MgTiCu4In2 (P4/mmm)

MgTiCu4In2 was derived from ScTiCu4In2 (P4/mmm) by replacing Sc by Mg.

Structure relaxed by r2SCAN in our DFT code. Relaxed separately: the hybrid HSE06 (our DFT code) and PBEsol (our DFT code).

Computing times, on virtual CPUs of a shared AMD EPYC server
Method | k-points | One run
r2SCAN (our DFT code) | 9×9×6 | 55 s on 1 CPU
PBEsol (our DFT code) | 9×9×6 | 37 s on 1 CPU
OFR2 (VASP) | 9×9×6 | not given
SCAN (VASP) | 9×9×6 | not given
HSEsol (our DFT code) | 7×7×5 | 42 s on 6 CPUs
HSE06 (our DFT code) | 7×7×5 | 43 s on 6 CPUs
One run is the wall time to compute the 8-atom cell from scratch, at fixed geometry with those k-points, plus any analysis of its bands, orbitals and charges, which differs between methods.

The resistivity is only the part that phonons cause in a perfect, ordered crystal, by the Boltzmann equation with harmonic phonons and no thermal expansion. In tests, half of 74 compounds measured 1.1 to 2 times r2SCAN's value, or 1.2 to 2.1 times PBEsol's, in part from their defects. A quarter measured more, carbides often several times as much, and a few about a third less than was computed. The mean over directions is the inverse of the mean conductivity, and is near a polycrystal's value. HSE06 tends to make a metal's bands too wide and its moments too large, so a GGA is often nearer to measurement.

The crystal is tetragonal (P4/mmm). Its primitive cell in fractional coordinates:
a, b, c = 4.418, 4.418, 6.256 Å; α, β, γ = 90°, 90°, 90°
Mg 0 0 0
Ti 0.5 0.5 0.5
Cu 0 0.5 0.2611
Cu 0 0.5 0.7389
Cu 0.5 0 0.2611
Cu 0.5 0 0.7389
In 0 0 0.5
In 0.5 0.5 0

Property | Method and value
Formation energy (eV/atom) | r2SCAN gives −0.128, HSE06 gives −0.142, PBEsol gives −0.119
Volume per atom (Å³) | r2SCAN gives 15.26, HSE06 gives 15.54, PBEsol gives 15.02
Resistivity from phonons at 300 K (mean over directions), in μΩ cm | r2SCAN gives 18.2, PBEsol gives 19.0
Bulk modulus (GPa) | HSE06 gives 101, PBEsol gives 112

It has no band gap in r2SCAN. It has none in HSEsol or HSE06 either.

At 0 K, r2SCAN finds no imaginary vibration in a supercell of 144 atoms, though the machine-learned potential PET-OMat-S finds a vibration that is very soft or unstable.